Magnetic moments of Ca3Co2O6 (R-3c)

The starting structure is Materials Project mp-18792.

Method
VASP relaxed the atoms and the lattice in PBE+U, with PBE PAW potentials (O, Ca_pv, Co), a 520 eV cutoff, Gaussian smearing of 0.05 eV, U = 3.32 eV on Co d and 4×4×4 k-points along the computed cell's own vectors. r2SCAN was run once at that geometry, with no U, from the same starting spins. The spins are collinear and spin–orbit coupling is left out, so no moment has an orbital part. An atom's moment is the part within a sphere round it, so the atoms' moments needn't add up to the cell's. In a test, such moments on V to Ni lay typically 0.2 to 0.4 μB from measured ordered moments. In a test, a search of spin orders like the one below ended with antiparallel spins for three in four known antiferromagnets, and with parallel ones for seven in eight ferromagnets.

Computing times, on virtual CPUs of a shared Intel Xeon server
Method | k-points | Work | Runs | Total CPU time
PBE+U (VASP) | 4×4×4 | 1 cell of 22 atoms, relaxed | 28 | 14 h
r2SCAN (VASP) | 4×4×4 | 1 cell of 22 atoms, fixed geometry | 1 | 30 min
A total includes any relaxation, mostly from another method's geometry, and further runs for band edges, spin states, other properties or references, whose cells and meshes can differ.

The PBE+U formation energy is against the pure elements, each relaxed by the same method but with no U on Co. It includes the fitted corrections of Wang et al. (2021) that the Materials Project uses: −0.687 eV for each O and −1.638 eV for each Co. In a test on known compounds, such values lay typically 0.05 eV per atom from measured enthalpies, and over 0.18 in one case of ten. It doesn't show whether the crystal is stable against other compounds.

Structure
The crystal is trigonal (R-3c). Its 22-atom cell in extended XYZ format, in Å:
22
Lattice="4.5578 2.6314 3.4848 -4.5578 2.6314 3.4848 0 -5.2629 3.4848" pbc="T T T"
O 1.494 0.163 6.434
O -0.888 1.212 6.434
O -0.605 -1.375 6.434
O -3.064 -2.795 5.763
O 3.953 -1.256 5.763
O -0.888 4.051 5.763
O -1.494 -0.163 4.021
O 0.888 -1.212 4.021
O 0.605 1.375 4.021
O 3.064 2.795 4.691
O 0.888 -4.051 4.691
O -3.953 1.256 4.691
Ca 1.678 -2.356 6.098
Ca -2.879 -0.276 6.098
Ca 1.201 2.631 6.098
Ca -1.678 2.356 4.356
Ca -1.201 -2.631 4.356
Ca 2.879 0.276 4.356
Co 0 0 0
Co 0 0 5.227
Co 0 0 2.614
Co 0 0 7.841

Spin moments in μB, in the same order of atoms:
PBE+U: −0.13 −0.13 −0.13 −0.13 −0.13 −0.13 0.13 0.13 0.13 0.13 0.13 0.13 0.02 0.02 0.02 −0.02 −0.02 −0.02 0.00 0.00 2.97 −2.97
r2SCAN: −0.14 −0.14 −0.14 −0.14 −0.14 −0.14 0.14 0.14 0.14 0.14 0.14 0.14 0.02 0.02 0.02 −0.02 −0.02 −0.02 0.00 0.00 2.91 −2.91

Results
Property | Method and value
Net spin moment of the 22-atom cell | PBE+U gives 0.00 μB, r2SCAN gives 0.00 μB
Formation energy | PBE+U gives −2.422 eV/atom
Volume | PBE+U gives 11.40 Å³ per atom

In PBE+U the state given has antiparallel spins that cancel, and a gap at the computed k-points. Its spins started with sizes of 4 μB on some of the Co. The crystal was first relaxed from a start with parallel spins, and one other pattern of signs was then tried at that geometry. That lay 3 meV per atom of Co below the first state, so it was relaxed in its turn and is the one given. The first had parallel spins, with a net moment of 8.00 μB for this cell. So small a difference leaves the true order open. The same was done from low starting moments on Co, which ended 49 meV per atom higher, with no moment on Co. The relaxation kept the symmetry of the atoms and their starting spins. Any distortions of under 0.02 Å were then averaged out.

Experiment
The measured lattice constant a is 9.0733 Å at 35 K (Agrestini et al., 2011; the middle of 3 reports), while PBE+U gives 9.116 Å. The measured lattice constant c is 10.381 Å (quoted by Wang et al., 2011; the middle of 3 reports), while PBE+U gives 10.455 Å. The measured saturation moment per atom is 0.4364 μB (quoted by Burnus et al., 2008; the middle of 4 reports; it includes the orbital moment). The measured ordered moment of Co is 5.25 μB (Allodi et al., 2011; the middle of 3 reports; it includes the orbital moment), while PBE+U gives 2.97 μB.